Crystal record: Sc6PtCu5 (Cmmm)

The starting structure is a calculated one from the Alexandria database (agm006069317).

How was it computed?
r2SCAN: meta-GGA DFT (our DFT code), gave the structure
HSE06: hybrid DFT (our DFT code), at the r2SCAN geometry
PBEsol: plane-wave DFT (our DFT code), relaxed for itself
PET-OMat-S: machine-learned potential, relaxed for itself

Computing times, on virtual CPUs of a shared AMD EPYC server
Method | k-points | One run
r2SCAN (our DFT code) | 7×7×5 | 1.8 min on 1 CPU
r2SCAN (VASP) | 7×7×5 | not given
PBEsol (our DFT code) | 7×7×5 | 70 s on 1 CPU
rMS-RPBEl (VASP) | 7×7×5 | not given
r2SCAN+SOC (our DFT code) | 7×7×5 | 96 s on 4 CPUs
HSE06 (our DFT code) | 7×7×5 | 74 s on 12 CPUs
PET-OMat-S | n/a | under 1 s on 1 CPU
One run is the wall time to compute the 12-atom cell from scratch, at fixed geometry with those k-points, plus any analysis of its bands, orbitals and charges, which differs between methods.

HSE06 tends to make a metal's bands too wide and its moments too large, so a GGA is often nearer to measurement. The density of states is a broadened average over interpolated bands, and can be 20% or more from the value at the Fermi level itself.

Where are the atoms?
The crystal is orthorhombic, Cmmm (No. 65), with a = 4.578 Å, b = 13.778 Å, c = 6.494 Å. Its sites are Sc 4k (0, 0, 0.250), 8n (0, 0.3327, 0.251); Cu 2c (0, 1/2, 1/2), 4i (0, 0.1676, 0), 4j (0, 0.1631, 1/2); Pt 2b (0, 1/2, 0).

What is known of its stability?
At 0 K, PBEsol finds no imaginary vibration at the zone centre.

What does the calculation predict?
Property | Method and value
Formation energy (eV/atom) | r2SCAN gives −0.482, PBEsol gives −0.446, PET-OMat-S gives −0.451
Volume per atom (Å³) | r2SCAN gives 17.07, PBEsol gives 16.66, PET-OMat-S gives 17.32
Bulk modulus (GPa) | PBEsol gives 106, PET-OMat-S gives 92
Density of states within 0.4 eV of E_F (states/eV per atom) | r2SCAN gives 0.66, HSE06 gives 0.53, PBEsol gives 0.76
Shear modulus (GPa) | PBEsol gives 45, PET-OMat-S gives 37
Debye temperature from elasticity (K) | PBEsol gives 342, PET-OMat-S gives 314
Highest phonon at Γ (cm⁻¹) | PBEsol gives 266, PET-OMat-S gives 243

It has no band gap in r2SCAN. It has none in HSE06 either.